Zr2MnIr2RhAl2 (P-4m2)

Zr2MnIr2RhAl2 was modelled from Zr2MnIr2NiAl2 (P-4m2) by replacing Ni by Rh.

Structure relaxed by PBEsol in our DFT code. Relaxed separately: the hybrid HSE06 (our DFT code), the machine-learned potential MACE-MPA-0 and r2SCAN (VASP).

Computing times, on virtual CPUs of a shared AMD EPYC server
Method | k-points | One run
PBEsol (our DFT code) | 8×8×6 | 41 s on 1 CPU
r2SCAN-L (VASP) | 8×8×6 | not given
r2SCAN (VASP) | 8×8×6 | not given
HSE03 (our DFT code) | 7×7×5 | 60 s on 4 CPUs
HSE06 (our DFT code) | 7×7×5 | 60 s on 4 CPUs
MACE-MPA-0 | n/a | under 1 s on 1 CPU
One run is the wall time to compute the 8-atom cell from scratch, at fixed geometry with those k-points, plus any analysis of its bands, orbitals and charges, which differs between methods.

The properties listed below are for a state with no moment on Mn. The formation energy's elemental references include antiferromagnetic fcc Mn. HSE06 tends to make a metal's bands too wide and its moments too large, so a GGA is often nearer to measurement. The density of states is a broadened average over interpolated bands, and can be 20% or more from the value at the Fermi level itself.

The crystal is tetragonal (P-4m2). Its primitive cell in fractional coordinates:
a, b, c = 4.381, 4.381, 6.259 Å; α, β, γ = 90°, 90°, 90°
Al 0 0.5 0.757
Al 0.5 0 0.243
Mn 0 0 0
Rh 0.5 0.5 0.5
Zr 0 0.5 0.2431
Zr 0.5 0 0.7569
Ir 0.5 0.5 0
Ir 0 0 0.5

Property | Method and value
Formation energy (eV/atom) | PBEsol gives −0.785, HSE06 gives −0.833, MACE-MPA-0 gives −0.758, r2SCAN gives −0.849
Volume per atom (Å³) | PBEsol gives 15.02, HSE06 gives 15.14, MACE-MPA-0 gives 15.80, r2SCAN gives 15.28
Bulk modulus (GPa) | MACE-MPA-0 gives 171
Density of states at E_F (states/eV per atom) | PBEsol gives 0.31, HSE06 gives 0.05, r2SCAN gives 0.24
Highest phonon at Γ (cm⁻¹) | HSE06 gives 371, MACE-MPA-0 gives 293

It has no band gap in PBEsol. It has none in HSE03 or HSE06 either.

At 0 K, HSE06 finds no imaginary vibration at the zone centre.